Relaxed structures: Nb2O5

Films of Nb2O5 with (100) faces were cut to different thicknesses. Each has the bulk's composition, and bare surfaces. The in-plane lattice was held at the bulk's, and all atoms relaxed.

Nb2O5 (C2/m), relaxed in PBE (VASP):
{"group": "C2/m", "cell": {"a": 12.978, "b": 3.842, "c": 4.016, "beta": 90.64}, "sites": [["Nb", "4i", 0.1461, 0, 0.0658], ["O", "2a", 0, 0, 0], ["O", "4i", 0.1476, 0, 0.5096], ["O", "4i", 0.1846, 0.5, 0.0039]]}

The (100) surface of Nb2O5 (C2/m), 6.5 Å film, relaxed in PBE (VASP):
7
Lattice="4.0158 0 0 0 3.8419 0 0 0 17.793" pbc="T T F"
O 0.084 0 6.587
O 2.087 1.921 6.704
Nb 3.872 1.921 7.006
O 3.946 1.921 8.897
Nb 0.005 1.921 10.787
O 1.789 1.921 11.089
O 3.792 0 11.206

The (100) surface of Nb2O5 (C2/m), 13.0 Å film, relaxed in PBE (VASP):
14
Lattice="4.0158 0 0 0 3.8419 0 0 0 24.2823" pbc="T T F"
O 0.087 0 6.603
O 2.088 1.921 6.682
Nb 3.87 1.921 7.003
O 3.948 1.921 8.894
Nb 0.168 1.921 10.791
O 1.951 1.921 10.807
O 3.933 0 11.301
O 3.889 1.921 12.982
O 1.856 0 13.475
Nb 3.639 0 13.491
O 3.875 0 15.388
Nb 3.953 0 17.279
O 1.719 0 17.601
O 3.72 1.921 17.679

The (100) surface of Nb2O5 (C2/m), 19.5 Å film, relaxed in PBE (VASP):
21
Lattice="4.0158 0 0 0 3.8419 0 0 0 30.7715" pbc="T T F"
O 0.081 0 6.599
O 2.082 1.921 6.678
Nb 3.864 1.921 7
O 3.943 1.921 8.891
Nb 0.162 1.921 10.788
O 1.945 1.921 10.805
O 3.928 0 11.295
O 3.883 1.921 12.984
O 1.848 0 13.47
Nb 3.631 0 13.489
O 3.876 0 15.386
Nb 0.106 0 17.282
O 1.889 0 17.301
O 3.87 1.921 17.788
O 3.825 0 19.477
O 1.792 1.921 19.967
Nb 3.575 1.921 19.984
O 3.81 1.921 21.881
Nb 3.889 1.921 23.772
O 1.655 1.921 24.094
O 3.656 0 24.172
